Crystal record: ZrRuIr2 (P4/mmm)

ZrRuIr2 was built from NbRuIr2 (P4/mmm) by replacing Nb by Zr.

Method
Structure relaxed by r2SCAN in the program VASP. Also run on that structure: the hybrid HSE06 (VASP). Relaxed separately: PBEsol (VASP) and the machine-learned potential MACE-MPA-0.

Computing times, on virtual CPUs of a shared Intel Xeon server
Method | k-points | One run
r2SCAN (VASP) | 10×10×10 | not given
r2SCAN (GPAW) | 10×10×10 | 1.7 min on 6 CPUs
PBEsol (VASP) | 10×10×10 | not given
r2SCAN+SOC (VASP) | 10×10×10 | not given
SCAN (VASP) | 10×10×10 | not given
HSE06 (VASP) | 8×8×8 | not given
RPA@PBEsol (VASP) | n/a | not given
MACE-MPA-0 | n/a | under 1 s on 1 CPU
PBEsol+DMFT (w2dynamics) | 14×14×14 | not given
One run is the wall time to compute the 4-atom cell from scratch, at fixed geometry with those k-points, plus any analysis of its bands, orbitals and charges, which differs between methods. HSE06 (VASP) takes its exact exchange from every second k-point along each axis. The RPA's time for a cell covers about twenty starts of its program, on the primitive cell and several k-meshes, which count as one run. DMFT's k-points and times are for primitive cells, which can have fewer atoms, and one run covers its bands and all the iterations of its loop.

The Fermi velocity is from interpolated bands, which at times puts it 10 to 20% too low. HSE06 tends to make a metal's bands too wide and its moments too large, so a GGA is often nearer to measurement. The density of states is a broadened average over interpolated bands, and can be 20% or more from the value at the Fermi level itself.

Structure
{"space_group": "P4/mmm (No. 123)", "abc_angstrom": [3.958, 3.958, 3.944], "angles": [90, 90, 90], "sites": [["Zr", "1a", 0, 0, 0], ["Ru", "1c", 0.5, 0.5, 0], ["Ir", "2e", 0, 0.5, 0.5]]}

Stability
At 0 K, PBEsol finds no imaginary vibration at the zone centre, though MACE-MPA-0 finds a vibration that is very soft or unstable. The RPA's numerical error is about 5 meV per atom in a crystal with a clear gap and 15 in one without (40 in a magnetic metal), or at times three times that, so it doesn't resolve smaller differences. In RPA@PBEsol (VASP), at the r2SCAN geometry and so with some strain energy, this crystal's formation energy from the elements is −0.591 eV/atom.

Properties
Property | r2SCAN | HSE06 | PBEsol | MACE-MPA-0
Formation energy (eV/atom) | −0.623 | n/a | −0.558 | −0.542
Volume per atom (Å³) | 15.45 | n/a | 15.15 | 15.82
Bulk modulus (GPa) | 274 | n/a | 283 | 248
Density of states at E_F (states/eV per atom) | 1.01 | 0.65 | 1.03 | n/a
Shear modulus (GPa) | 133 | n/a | 141 | 129
Debye temperature from elasticity (K) | 391 | n/a | 400 | 386
Highest phonon at Γ (cm⁻¹) | n/a | n/a | 225 | 195
Mean Fermi velocity (10⁵ m/s) | 4.4 | 7.1 | 4.4 | n/a

It has no band gap in r2SCAN, and the states at the Fermi level are mainly Ir d and Ru d. It has none in HSE06 either. The hybrid HSE12 in the program VASP has no result, as it failed a test of convergence. Dynamical mean-field theory (PBEsol+DMFT in w2dynamics; U = 4.7 eV and J = 0.62 eV on Ru d) describes the paramagnet at 600 K. Such results depend on U and J. The paramagnet is a Fermi liquid. It has a mass enhancement of 1.1 and no large unscreened d moment.